Relaxed structures from a DFT study of Cu on Ca's site in CaF2 (Fm-3m)

They can include metastable forms and reference structures, such as a clean host or a free molecule. Learned potentials proposed many of the starting structures, and made any amorphous part.

A periodic cell (Ca19CuF40, charge -2, net moment 1 μB), relaxed in HSE06:
60
Lattice="-2.7192 5.4383 8.1575 8.1575 5.4383 2.7192 -8.1575 5.4383 -2.7192" pbc="T T T"
F -6.595 6.986 -1.145
Ca -2.703 2.7 -0.011
Ca -5.436 5.443 -0.009
Ca 0.005 5.444 0.004
Ca -2.704 8.185 -0.012
F -4.084 4.075 1.328
F -1.368 4.12 1.315
F -4.084 6.812 1.327
F -1.369 6.767 1.315
F 1.315 4.124 1.377
F 4.002 4.095 1.389
F 1.316 6.769 1.378
F 4.002 6.789 1.39
F -4.16 9.536 1.36
F -6.798 6.786 1.455
F -1.557 9.346 1.554
F 1.554 9.348 1.566
Ca -0.011 2.701 2.713
Ca -2.715 5.443 2.668
Ca 2.668 5.443 2.725
Ca -5.434 8.162 2.724
Ca -0.011 8.187 2.713
Ca -2.7 10.882 2.721
F -9.311 9.348 3.895
F -1.379 4.097 4.002
F -4.07 6.788 3.997
F -1.38 6.791 4
F 1.328 4.074 4.094
F 1.327 6.811 4.093
F 3.997 6.788 4.08
F -6.707 9.536 4.087
F -4.036 9.512 4.072
F -4.036 12.25 4.073
F -1.33 9.536 4.166
F 1.36 9.535 4.17
F -1.329 12.229 4.166
F 6.599 6.98 4.276
Ca -0.009 5.443 5.446
Ca 2.724 8.162 5.443
Ca -5.377 10.881 5.441
Ca -2.697 8.139 5.453
Ca 0.006 10.881 5.5
Ca -2.697 13.624 5.453
F -4.263 6.978 6.6
F -1.151 6.979 6.611
F 4.088 9.535 6.717
F 1.451 6.789 6.806
F -6.71 9.534 6.778
F 1.375 9.513 6.84
F -4.025 9.558 6.789
F -6.707 12.227 6.777
F -4.023 12.206 6.788
F 1.375 12.251 6.842
F -1.341 9.558 6.852
F -1.34 12.206 6.852
Cu -2.719 5.436 8.151
Ca -0.005 8.138 8.179
Ca 2.727 10.881 8.176
Ca -0.006 13.625 8.18
F 3.896 9.349 9.323

A periodic cell (Ca19CuF40, charge -3), relaxed in HSE06:
60
Lattice="-2.7192 5.4383 8.1575 8.1575 5.4383 2.7192 -8.1575 5.4383 -2.7192" pbc="T T T"
Cu -7.533 6.056 -2.073
F -5.665 7.914 -0.198
Ca -5.483 5.54 -0.065
Ca -2.751 2.691 -0.037
Ca -2.779 8.19 -0.047
F -4.148 4.044 1.301
F -1.436 4.159 1.253
F 1.2 4.155 1.289
F 1.296 6.719 1.331
F -1.385 6.804 1.269
F -4.017 6.726 1.376
F 3.999 6.792 1.368
F -1.493 9.419 1.433
F -4.114 9.539 1.366
F -6.885 6.672 1.524
F 1.604 9.223 1.608
Ca -5.46 8.11 2.599
Ca 0.084 2.628 2.68
Ca 2.628 5.348 2.686
Ca -2.727 5.384 2.653
Ca -0.038 8.17 2.671
Ca -2.7 10.862 2.693
F -1.427 6.738 3.943
F -1.387 4.033 3.99
F 3.913 6.74 4.033
F -4.105 6.765 4.011
F 1.267 6.778 4.037
F -9.416 9.41 3.953
F -6.747 9.454 4.047
F -4.071 9.471 4.02
F -4.051 12.228 4.031
F 1.269 4.107 4.132
F -1.387 9.475 4.116
F 1.294 9.48 4.173
F -1.362 12.169 4.18
F 6.445 7.068 4.334
Ca -0.046 5.425 5.444
Ca -2.742 8.104 5.431
Ca 2.673 8.124 5.397
Ca -5.395 10.829 5.363
Ca -2.71 13.611 5.438
Ca -0.037 10.806 5.508
F -1.126 7.032 6.49
F 1.447 6.713 6.737
F -4.211 6.882 6.676
F -6.712 9.524 6.738
F -4.061 9.516 6.728
F 4.063 9.503 6.709
F -6.638 12.169 6.67
F -4.035 12.19 6.725
F 1.346 9.447 6.84
F -1.399 9.559 6.824
F -1.357 12.225 6.829
F 1.356 12.194 6.842
Ca -2.772 10.888 8.11
Ca 2.739 10.866 8.164
Ca -0.013 13.608 8.157
Ca -0.069 8.097 8.282
F 3.942 9.366 9.357
F 1.337 9.606 9.471

A periodic cell (Ca19CuF40, charge -4, net moment 1 μB), relaxed in HSE06:
60
Lattice="-2.7192 5.4383 8.1575 8.1575 5.4383 2.7192 -8.1575 5.4383 -2.7192" pbc="T T T"
F -4.085 4.086 -1.274
F -6.619 6.971 -1.065
Ca -2.62 2.584 -0.112
Ca -5.468 5.402 0.008
Ca -2.741 8.149 -0.002
Ca -0.01 5.449 0.103
F -4.115 3.981 1.348
F -4.112 6.749 1.325
F -1.414 6.743 1.343
F 3.943 3.998 1.435
F -1.384 4.067 1.358
F 1.282 6.768 1.445
F -4.159 9.441 1.409
F 1.266 4.111 1.479
F -6.806 6.71 1.522
F 3.902 6.678 1.496
F -1.5 9.343 1.508
F 1.436 9.367 1.543
Ca -2.756 5.319 2.658
Ca -2.701 10.862 2.687
Ca -0.004 2.672 2.804
Ca 2.656 5.335 2.799
Ca -0.037 8.153 2.811
Ca -5.482 8.084 2.876
F -4.082 6.606 3.914
F -1.485 6.717 3.938
F -9.366 9.278 3.96
F -4.014 9.511 4.024
F -1.371 4.065 4.055
F 1.358 6.69 4.077
F 3.997 6.717 4.144
F -6.789 9.507 4.123
F -1.392 9.592 4.103
F -4.017 12.161 4.123
F 1.323 3.994 4.191
F 1.379 9.504 4.16
F -1.312 12.201 4.238
F 6.638 6.957 4.356
Ca -2.703 8.15 5.438
Ca 2.643 8.081 5.506
Ca -5.38 10.717 5.508
Ca -2.715 13.57 5.489
Ca -0.136 5.549 5.562
Ca -0.011 10.732 5.568
F -5.173 7.879 5.685
F -0.219 7.907 5.711
F 4.119 9.394 6.72
F -6.725 12.158 6.809
F -4.056 12.158 6.833
F 1.243 12.155 6.849
F 1.53 6.652 6.922
F 1.475 9.527 6.939
F -3.955 9.59 6.902
F -1.388 12.173 6.912
F -1.393 9.607 6.993
Cu -2.731 6.203 7.377
Ca -0.06 8.037 8.091
Ca 0.001 13.598 8.231
Ca 2.79 10.979 8.283
F 3.86 9.258 9.327

A periodic cell (Ca19CuF40, charge +1), relaxed in HSE06:
60
Lattice="-2.7192 5.4383 8.1575 8.1575 5.4383 2.7192 -8.1575 5.4383 -2.7192" pbc="T T T"
F -4.245 4.072 -1.341
F -6.633 7.043 -1.252
Cu 0.001 0.001 0.001
Ca -2.804 2.789 0.025
Ca 0.001 5.439 0
Ca -5.448 5.562 0.022
Ca -2.747 8.095 0.004
F 0.957 9.966 1.203
F -4.091 4.114 1.337
F 1.413 6.995 1.35
F -1.387 3.89 1.427
F 4.025 4.105 1.363
F 1.331 4.249 1.39
F -1.346 6.654 1.356
F -6.799 6.833 1.427
F -4.083 6.796 1.444
F -1.522 9.314 1.427
F -4.146 9.513 1.363
Ca 2.746 5.458 2.734
Ca -0.07 8.151 2.708
Ca -2.736 10.771 2.722
Ca 0.092 2.781 2.781
Ca -2.713 5.411 2.761
Ca -5.44 8.16 2.76
F 7.201 6.377 3.899
F 1.355 9.535 3.931
F -1.373 12.236 3.921
F -1.358 6.802 4.042
F -4.088 12.186 4.043
F 1.37 4.131 4.116
F 1.39 6.828 4.056
F 4.219 6.8 4.077
F -6.936 9.517 4.083
F -4.107 9.489 4.104
F -1.358 9.515 4.117
F -1.344 4.081 4.237
F -4.073 6.782 4.229
F -9.918 9.939 4.262
Ca 0.019 5.546 5.438
Ca 2.723 8.158 5.399
Ca -5.463 10.859 5.424
Ca -0.004 10.906 5.397
Ca -2.808 13.535 5.378
Ca -2.647 8.165 5.45
F -1.196 7.002 6.731
F 1.365 9.521 6.715
F 4.082 9.483 6.732
F -1.331 12.427 6.731
F 1.429 6.804 6.795
F -4.13 9.322 6.809
F -1.371 9.662 6.802
F -4.049 12.068 6.769
F -6.743 12.21 6.796
F 1.374 12.203 6.821
F -3.674 6.35 6.956
Ca 2.73 10.755 8.136
Ca 0.086 13.527 8.134
Ca 0.029 8.22 8.155
F 3.916 9.273 9.41
F 1.529 12.244 9.5

A periodic cell (Ca19CuF40, charge +3, net moment 4 μB), relaxed in DD-RSH-CAM:
60
Lattice="-2.7192 5.4383 8.1575 8.1575 5.4383 2.7192 -8.1575 5.4383 -2.7192" pbc="T T T"
F -4.224 4.083 -1.317
F -4.276 6.793 -1.278
Ca -2.911 2.898 0.048
Ca -0.005 5.402 0.011
Ca -2.841 7.982 0.098
Ca -5.408 5.387 0.163
Cu 0.021 10.521 0.323
F -1.113 9.212 0.913
F -6.825 6.782 1.203
F 1.397 3.963 1.347
F 1.406 6.8 1.345
F -1.402 3.906 1.422
F -3.978 9.503 1.375
F -4.103 4.105 1.514
F -1.368 6.639 1.45
F -4.102 6.747 1.496
F -0.881 11.669 1.468
F 1.176 9.808 1.563
Ca 2.84 5.409 2.681
Ca 0.052 8.064 2.737
Ca -5.448 8.15 2.72
Ca -2.776 10.943 2.727
Ca -0.029 2.738 2.774
Ca -2.708 5.417 2.875
F -1.376 9.549 3.856
F 1.457 4.038 4.02
F 1.489 6.747 4.039
F -4.184 9.609 4.033
F 4.2 6.843 4.072
F 1.359 9.444 4.134
F -6.921 9.497 4.071
F -4.125 12.241 4.105
F -1.405 12.265 4.05
F -1.286 4.071 4.229
F -1.29 6.839 4.166
F -4.063 6.865 4.205
Ca -2.737 8.418 5.216
Ca 0.226 5.394 5.298
Ca -0.005 10.863 5.376
Ca -2.696 13.5 5.443
Ca 2.706 8.151 5.507
Ca -5.551 10.917 5.456
F -1.475 6.665 6.327
F -1.369 9.44 6.706
F 1.346 12.237 6.718
F 1.274 6.806 6.792
F -4.159 9.573 6.781
F 1.359 9.551 6.798
F -1.367 12.184 6.774
F -4.166 12.363 6.815
F -3.904 7.335 7
F 4.102 9.508 7.012
F -1.805 14.865 7.267
Ca 0.078 8.239 8.137
Ca 2.658 10.914 8.079
Ca 0.003 13.52 8.126
F -1.503 6.474 8.294
F 1.531 9.479 9.501
F 1.453 12.267 9.487
F 4.264 10.845 9.831

A periodic cell (Ca19CuF40, charge +2, net moment 3 μB), relaxed in DD-RSH-CAM:
60
Lattice="-2.7192 5.4383 8.1575 8.1575 5.4383 2.7192 -8.1575 5.4383 -2.7192" pbc="T T T"
F -4.19 4.062 -1.34
F -4.282 6.8 -1.321
Ca -2.749 2.79 -0.058
Ca 0.012 5.443 0.035
Ca -2.803 8.092 0.046
Ca -5.343 5.37 0.165
Cu -0.066 10.441 0.323
F -1.115 9.16 1.135
F -6.796 6.783 1.194
F 4.035 6.782 1.347
F -1.352 3.878 1.423
F 1.402 3.966 1.371
F -1.355 6.623 1.423
F -4.067 6.786 1.393
F 1.373 6.856 1.367
F -3.98 9.527 1.384
F -4.03 4.088 1.455
F 1.11 9.981 1.661
Ca 2.831 5.431 2.706
Ca -5.417 8.151 2.701
Ca -0.016 2.753 2.8
Ca -2.68 5.421 2.812
Ca 0.043 8.084 2.81
Ca -2.773 10.92 2.773
F 1.449 4.054 4.036
F 7.109 6.219 4.045
F -4.022 6.852 4.006
F -1.397 9.543 3.978
F -1.39 12.284 4.045
F -1.265 6.803 4.136
F 1.511 6.766 4.071
F 4.231 6.839 4.085
F -6.92 9.518 4.064
F -4.206 9.602 4.063
F -4.101 12.257 4.124
F 1.394 9.451 4.164
F -1.266 4.072 4.257
Ca 0.216 5.431 5.314
Ca -2.867 8.349 5.361
Ca 0.012 10.852 5.399
Ca 2.779 8.191 5.504
Ca -5.54 10.945 5.457
Ca -2.705 13.576 5.478
F -1.473 6.681 6.371
F -4.266 7.217 6.592
F 1.377 12.26 6.717
F 1.292 6.841 6.787
F -1.363 9.452 6.758
F 1.399 9.581 6.817
F -4.136 9.787 6.822
F -1.35 12.188 6.766
F -4.157 12.463 6.805
F 4.133 9.535 6.957
F -1.709 14.809 7.386
Ca 0.09 8.279 8.12
Ca 0.053 13.497 8.128
F -1.652 6.478 8.227
Ca 2.788 11.016 8.177
F 1.467 9.501 9.508
F 4.182 10.187 9.816

A periodic cell (Ca19CuF40, charge +1, net moment 2 μB), relaxed in DD-RSH-CAM:
60
Lattice="-2.7192 5.4383 8.1575 8.1575 5.4383 2.7192 -8.1575 5.4383 -2.7192" pbc="T T T"
F -4.158 4.065 -1.365
F -6.445 7.207 -1.003
Ca -2.739 8.121 -0.067
Ca -2.758 2.749 0.022
Ca 0.004 5.442 0.001
Ca -5.416 5.54 0.029
F -1.182 9.671 0.829
F -0.827 1.222 1.176
F 1.207 10.098 1.213
F -4.081 4.089 1.31
F -1.381 4.036 1.399
F 3.96 4.114 1.389
F 1.308 4.299 1.379
F -4.06 6.803 1.412
F -1.344 6.854 1.416
F 1.395 7.015 1.363
F -3.972 9.507 1.392
F -6.823 6.807 1.499
Ca -2.712 5.431 2.736
Ca 2.76 5.465 2.728
Ca -5.429 8.136 2.744
Ca 0.016 8.169 2.726
Ca -2.755 10.874 2.738
Ca 0.082 2.78 2.772
F -1.392 9.495 3.943
F 1.346 9.521 3.995
F -4.148 12.198 4.043
F -1.402 12.235 3.975
F 1.435 4.125 4.121
F 1.389 6.82 4.061
F 4.204 6.806 4.087
F -6.925 9.515 4.075
F -4.101 9.507 4.1
F -1.316 4.09 4.195
F -4.061 6.797 4.173
F -1.316 6.827 4.211
Ca 0.043 5.451 5.424
Ca -2.725 8.154 5.427
Ca 2.719 8.186 5.421
Cu -10.874 10.877 5.438
Ca -5.474 10.854 5.432
Ca -0.004 10.891 5.42
Ca -2.803 13.542 5.392
F -1.37 9.461 6.747
F 1.343 9.516 6.749
F 4.11 9.517 6.652
F 1.257 6.811 6.776
F -4.107 9.293 6.8
F -4.027 12.007 6.783
F -6.689 12.203 6.772
F 1.366 12.228 6.845
F -1.332 12.281 6.761
F -3.927 6.201 6.957
F -1.898 15.085 6.994
F -1.545 6.632 7.299
Ca 2.698 10.776 8.133
Ca 0.04 13.566 8.139
Ca 0.018 8.193 8.222
F 3.703 9.084 9.125
F 1.441 12.259 9.522

A periodic cell (Ca19CuF40, net moment 1 μB), relaxed in DD-RSH-CAM:
60
Lattice="-2.7192 5.4383 8.1575 8.1575 5.4383 2.7192 -8.1575 5.4383 -2.7192" pbc="T T T"
F -4.151 4.072 -1.36
F -6.649 6.973 -1.273
Ca -2.69 2.678 0.01
Ca 0.006 5.442 0.005
Ca -5.45 5.489 -0.013
Ca -2.73 8.134 0.006
F -4.058 4.07 1.334
F 1.126 9.797 1.251
F -1.36 3.963 1.382
F 4.037 4.097 1.369
F 1.343 4.196 1.377
F -1.349 6.707 1.357
F -6.795 6.805 1.412
F -4.085 6.792 1.393
F 1.389 6.933 1.357
F -1.475 9.377 1.414
F -4.127 9.518 1.371
Ca 0.052 2.716 2.73
Ca -2.715 5.416 2.726
Ca 2.727 5.455 2.733
Ca -5.444 8.163 2.746
Ca -0.032 8.189 2.702
Ca -2.69 10.827 2.714
F 7.059 6.542 3.97
F 1.373 9.525 4.02
F -1.36 12.243 4.027
F -1.351 4.084 4.135
F 1.354 4.095 4.097
F -4.079 6.797 4.14
F -1.36 6.809 4.057
F 1.38 6.817 4.072
F 4.175 6.794 4.085
F -6.878 9.535 4.081
F -4.085 9.506 4.095
F -1.347 9.519 4.12
F -4.066 12.229 4.071
F -9.752 9.765 4.181
Ca 2.737 8.162 5.42
Ca -5.435 10.872 5.432
Ca 0.007 10.906 5.443
Ca -2.76 13.612 5.438
Ca -0.018 5.496 5.452
Ca -2.679 8.134 5.467
F 1.41 6.81 6.793
F -1.254 6.924 6.781
F -4.1 9.403 6.808
F 1.377 9.535 6.771
F 4.083 9.516 6.763
F -1.359 9.604 6.812
F -4.049 12.14 6.791
F -6.737 12.224 6.795
F 1.35 12.258 6.836
F -1.349 12.35 6.78
F -3.849 6.547 6.9
Cu -2.71 5.446 8.149
Ca 0.023 8.191 8.163
Ca 2.741 10.839 8.18
Ca -0.021 13.648 8.151
F 3.96 9.374 9.464
F 1.437 12.25 9.527

A periodic cell (Ca19CuF40, charge -1), relaxed in DD-RSH-CAM:
60
Lattice="-2.7192 5.4383 8.1575 8.1575 5.4383 2.7192 -8.1575 5.4383 -2.7192" pbc="T T T"
Cu -8.143 5.45 -2.71
F -6.744 6.846 -1.306
Ca -2.696 2.688 -0.005
Ca -5.452 5.437 -0.029
Ca 0.002 5.439 0.001
Ca -2.695 8.189 -0.007
F -4.08 4.074 1.346
F -1.363 4.093 1.343
F -4.08 6.804 1.346
F -1.363 6.785 1.343
F 1.343 4.091 1.365
F 4.046 4.082 1.372
F -6.795 6.793 1.385
F 1.344 6.786 1.365
F 4.048 6.797 1.371
F -4.107 9.524 1.362
F -1.421 9.464 1.42
F 1.417 9.466 1.419
Ca -0.006 2.691 2.697
Ca -2.721 5.439 2.698
Ca 2.698 5.438 2.722
Ca -5.437 8.158 2.72
Ca -0.006 8.188 2.699
Ca -2.689 10.878 2.706
F -1.37 4.081 4.047
F -1.37 6.796 4.045
F -9.457 9.468 4.023
F 1.346 4.074 4.083
F -4.081 6.793 4.052
F 1.347 6.804 4.082
F 4.05 6.792 4.08
F 6.74 6.851 4.138
F -6.769 9.524 4.077
F -4.064 9.512 4.077
F -1.348 9.521 4.114
F 1.362 9.524 4.108
F -4.063 12.243 4.077
F -1.345 12.235 4.113
Ca 2.721 8.158 5.439
Ca -5.414 10.879 5.435
Ca -0.03 5.44 5.453
Ca -2.711 8.127 5.46
Ca 0.005 10.877 5.462
Ca -2.713 13.627 5.462
F -4.133 6.849 6.741
F -1.297 6.853 6.74
F 1.389 6.792 6.797
F -6.764 9.52 6.786
F -4.061 9.529 6.794
F -1.356 9.532 6.815
F 1.364 9.512 6.812
F 4.079 9.525 6.769
F -6.767 12.234 6.788
F -4.062 12.221 6.796
F -1.355 12.225 6.815
F 1.363 12.244 6.811
Ca -0.02 8.131 8.164
Ca 2.735 10.877 8.189
Ca -0.022 13.626 8.164
F 4.018 9.462 9.455

A periodic cell (Ca19CuF40, charge -2, net moment 1 μB), relaxed in DD-RSH-CAM:
60
Lattice="-2.7192 5.4383 8.1575 8.1575 5.4383 2.7192 -8.1575 5.4383 -2.7192" pbc="T T T"
F -6.567 7.015 -1.116
Ca -2.711 2.712 -0.011
Ca -5.429 5.443 0.001
Ca 0.005 5.444 0.004
Ca -2.712 8.173 -0.013
F -4.085 4.077 1.33
F -1.369 4.127 1.311
F -4.085 6.81 1.329
F -1.37 6.761 1.311
F 1.312 4.13 1.378
F 4 4.098 1.392
F 1.312 6.762 1.378
F 4 6.786 1.392
F -4.168 9.535 1.358
F -6.799 6.787 1.463
F -1.585 9.318 1.58
F 1.582 9.318 1.595
Ca -0.012 2.713 2.721
Ca -2.713 5.442 2.664
Ca 2.665 5.444 2.724
Ca -5.434 8.162 2.724
Ca -0.012 8.175 2.722
Ca -2.709 10.882 2.727
F -9.283 9.319 3.868
F -1.382 4.1 3.999
F -4.068 6.788 3.988
F -1.383 6.788 3.997
F 1.33 4.076 4.095
F 1.329 6.809 4.094
F 3.989 6.788 4.078
F -6.699 9.536 4.089
F -4.039 9.514 4.071
F -4.038 12.248 4.072
F -1.328 9.538 4.168
F 1.358 9.535 4.178
F -1.326 12.226 4.17
F 6.57 7.009 4.304
Ca 0.001 5.444 5.439
Ca -2.696 8.151 5.445
Ca 2.724 8.162 5.443
Ca -5.373 10.882 5.443
Ca -2.697 13.611 5.445
Ca 0.004 10.881 5.503
F -4.291 7.006 6.572
F -1.122 7.008 6.583
F 4.09 9.535 6.709
F 1.46 6.788 6.808
F -6.707 9.536 6.775
F 1.376 9.515 6.838
F -4.021 9.565 6.788
F -6.704 12.224 6.774
F -4.02 12.2 6.787
F 1.376 12.249 6.84
F -1.341 9.565 6.855
F -1.339 12.199 6.855
Cu -2.719 5.435 8.15
Ca 0.003 8.151 8.179
Ca 2.721 10.881 8.166
Ca 0.002 13.612 8.181
F 3.871 9.322 9.295

A periodic cell (Ca19CuF40, charge -3), relaxed in DD-RSH-CAM:
60
Lattice="-2.7192 5.4383 8.1575 8.1575 5.4383 2.7192 -8.1575 5.4383 -2.7192" pbc="T T T"
Cu -7.594 5.991 -2.137
F -5.677 7.895 -0.21
Ca -2.754 2.7 -0.034
Ca -5.47 5.537 -0.049
Ca -2.792 8.182 -0.046
F -1.442 4.169 1.244
F -4.149 4.048 1.3
F 1.2 4.152 1.297
F 1.291 6.71 1.336
F -1.388 6.8 1.263
F -4.021 6.728 1.371
F 3.992 6.793 1.37
F -4.129 9.539 1.364
F -6.881 6.677 1.53
F -1.527 9.388 1.462
F 1.646 9.191 1.653
Ca -2.727 5.389 2.649
Ca -5.459 8.111 2.595
Ca 0.083 2.645 2.696
Ca 2.627 5.35 2.686
Ca -0.035 8.162 2.681
Ca -2.707 10.865 2.697
F -1.428 6.74 3.935
F -9.385 9.385 3.923
F -1.388 4.039 3.982
F 3.903 6.74 4.035
F -4.106 6.766 4.001
F 1.265 6.774 4.039
F -6.731 9.451 4.047
F -4.063 9.476 4.02
F -4.045 12.227 4.033
F 1.272 4.105 4.131
F -1.388 9.48 4.125
F 1.291 9.479 4.193
F -1.36 12.171 4.191
F 6.416 7.106 4.373
Ca -0.03 5.43 5.441
Ca -2.736 8.114 5.428
Ca 2.674 8.123 5.397
Ca -5.394 10.833 5.369
Ca -2.708 13.603 5.433
Ca -0.036 10.81 5.507
F -1.081 7.073 6.456
F -4.239 6.91 6.644
F 1.467 6.709 6.735
F -6.696 9.524 6.737
F -4.051 9.525 6.723
F 4.064 9.505 6.703
F -6.637 12.174 6.671
F -4.029 12.184 6.721
F 1.35 9.45 6.848
F -1.392 9.572 6.831
F -1.353 12.221 6.837
F 1.356 12.192 6.847
Ca -2.769 10.887 8.114
Ca 2.731 10.864 8.161
Ca -0.006 13.603 8.162
Ca -0.059 8.116 8.283
F 3.922 9.348 9.339
F 1.328 9.607 9.476

A periodic cell (Ca19CuF40, charge -4, net moment 1 μB), relaxed in DD-RSH-CAM:
60
Lattice="-2.7192 5.4383 8.1575 8.1575 5.4383 2.7192 -8.1575 5.4383 -2.7192" pbc="T T T"
F -4.07 4.091 -1.28
F -6.57 7.026 -1.018
Ca -2.641 2.604 -0.109
Ca -5.464 5.406 0.011
Ca -2.744 8.148 -0.008
Ca -0.009 5.446 0.095
F -4.119 3.988 1.328
F -1.401 4.089 1.333
F -1.421 6.741 1.333
F -4.109 6.75 1.317
F 3.918 3.999 1.433
F 1.266 6.772 1.448
F -4.173 9.443 1.406
F 1.243 4.133 1.493
F -6.8 6.713 1.537
F 3.883 6.692 1.488
F -1.524 9.316 1.54
F 1.46 9.347 1.567
Ca -2.755 5.331 2.655
Ca -2.713 10.857 2.69
Ca -0.008 2.687 2.807
Ca 2.648 5.346 2.794
Ca -0.04 8.149 2.821
Ca -5.478 8.085 2.873
F -4.092 6.606 3.903
F -1.487 6.727 3.933
F -9.31 9.23 3.897
F -1.371 4.077 4.027
F -4.006 9.498 4.032
F 1.343 6.695 4.077
F 3.971 6.715 4.145
F -6.758 9.507 4.128
F -1.394 9.592 4.126
F -4.003 12.152 4.121
F 1.315 4.007 4.199
F 1.371 9.504 4.17
F -1.301 12.202 4.253
F 6.578 7.015 4.411
Ca -2.695 8.156 5.438
Ca -0.11 5.541 5.548
Ca 2.646 8.086 5.499
Ca -5.373 10.726 5.506
Ca -2.714 13.563 5.469
Ca -0.012 10.746 5.569
F -5.152 7.847 5.711
F -0.232 7.879 5.728
F 4.128 9.387 6.684
F -4.042 12.146 6.828
F -6.707 12.16 6.805
F 1.551 6.661 6.911
F 1.47 9.528 6.935
F -3.948 9.586 6.882
F -1.383 12.164 6.92
F 1.252 12.161 6.857
F -1.375 9.603 6.999
Cu -2.74 6.136 7.452
Ca -0.035 8.049 8.093
Ca 0.01 13.595 8.226
Ca 2.77 10.978 8.267
F 3.81 9.211 9.262

A periodic cell (Ca19CuF40, charge +1), relaxed in DD-RSH-CAM:
60
Lattice="-2.7192 5.4383 8.1575 8.1575 5.4383 2.7192 -8.1575 5.4383 -2.7192" pbc="T T T"
F -4.253 4.07 -1.343
F -6.625 7.061 -1.25
Cu 0.002 0.001 0.002
Ca -2.834 2.82 0.024
Ca 0.001 5.439 0.001
Ca -5.459 5.563 0.021
Ca -2.756 8.09 0.003
F 0.921 10.005 1.191
F -4.103 4.122 1.344
F 1.42 7 1.349
F -1.399 3.888 1.426
F 4.023 4.112 1.362
F 1.324 4.253 1.392
F -1.343 6.653 1.356
F -6.8 6.836 1.424
F -4.086 6.797 1.434
F -1.533 9.3 1.428
F -4.147 9.518 1.366
Ca 2.742 5.452 2.742
Ca -0.069 8.154 2.713
Ca -2.735 10.772 2.721
Ca 0.086 2.782 2.785
Ca -2.716 5.418 2.767
Ca -5.433 8.159 2.755
F 7.228 6.343 3.875
F 1.351 9.537 3.934
F -1.372 12.232 3.927
F -1.354 6.804 4.045
F -4.085 12.189 4.041
F 1.367 4.128 4.117
F 1.389 6.825 4.058
F 4.216 6.81 4.071
F -6.933 9.507 4.088
F -4.106 9.491 4.101
F -1.363 9.513 4.114
F -1.346 4.084 4.232
F -4.069 6.78 4.225
F -9.945 9.974 4.285
Ca 0.018 5.545 5.438
Ca -2.649 8.163 5.446
Ca 2.716 8.157 5.404
Ca -5.459 10.864 5.417
Ca -0.001 10.899 5.392
Ca -2.804 13.534 5.373
F -1.184 7.016 6.73
F 1.369 9.52 6.725
F 4.083 9.48 6.734
F -1.319 12.429 6.733
F 1.43 6.798 6.793
F -4.137 9.316 6.809
F -1.374 9.664 6.803
F -4.041 12.064 6.766
F -6.741 12.205 6.798
F 1.385 12.194 6.815
F -3.637 6.312 6.97
Ca 2.742 10.753 8.138
Ca 0.117 13.497 8.134
Ca 0.04 8.227 8.155
F 3.908 9.256 9.408
F 1.536 12.246 9.502

A periodic cell (Ca19CuF40, charge +2, net moment 3 μB), relaxed in HSE06:
60
Lattice="-2.7192 5.4383 8.1575 8.1575 5.4383 2.7192 -8.1575 5.4383 -2.7192" pbc="T T T"
F -4.184 4.05 -1.335
F -4.297 6.804 -1.326
Ca -2.721 2.761 -0.05
Ca 0.011 5.447 0.028
Ca -2.812 8.087 0.027
Ca -5.325 5.365 0.16
Cu -0.096 10.456 0.288
F -6.796 6.774 1.177
F -1.185 9.236 1.194
F 4.041 6.779 1.348
F -1.341 3.909 1.421
F 1.402 3.97 1.368
F -1.359 6.666 1.412
F -4.066 6.785 1.399
F 1.369 6.868 1.371
F -3.994 9.521 1.378
F -4.015 4.074 1.453
F 1.119 9.969 1.631
Ca 2.813 5.426 2.708
Ca -5.424 8.156 2.704
Ca -0.014 2.755 2.793
Ca -2.677 5.418 2.807
Ca 0.044 8.082 2.818
Ca -2.772 10.897 2.775
F 7.08 6.313 4.002
F -4.031 6.839 4.017
F -1.381 9.537 3.982
F -1.387 12.276 4.031
F 1.43 4.059 4.05
F -1.288 6.807 4.129
F 1.494 6.761 4.08
F 4.226 6.824 4.086
F -6.915 9.525 4.08
F 1.4 9.451 4.143
F -4.188 9.574 4.077
F -4.09 12.241 4.126
F -1.285 4.074 4.251
Ca 0.169 5.442 5.358
Ca -2.828 8.298 5.39
Ca 0.003 10.868 5.394
Ca 2.785 8.174 5.494
Ca -5.528 10.926 5.465
Ca -2.713 13.585 5.481
F -1.43 6.715 6.437
F -4.206 7.128 6.65
F 1.37 12.267 6.714
F 1.327 6.845 6.798
F -1.361 9.488 6.76
F 1.408 9.597 6.792
F -4.131 9.746 6.832
F -1.357 12.215 6.772
F -4.162 12.434 6.802
F 4.122 9.523 6.943
F -1.672 14.87 7.32
Ca 0.096 8.293 8.09
Ca 0.05 13.509 8.135
Ca 2.774 11.01 8.159
F -1.61 6.557 8.294
F 1.458 9.503 9.495
F 4.138 10.039 9.77
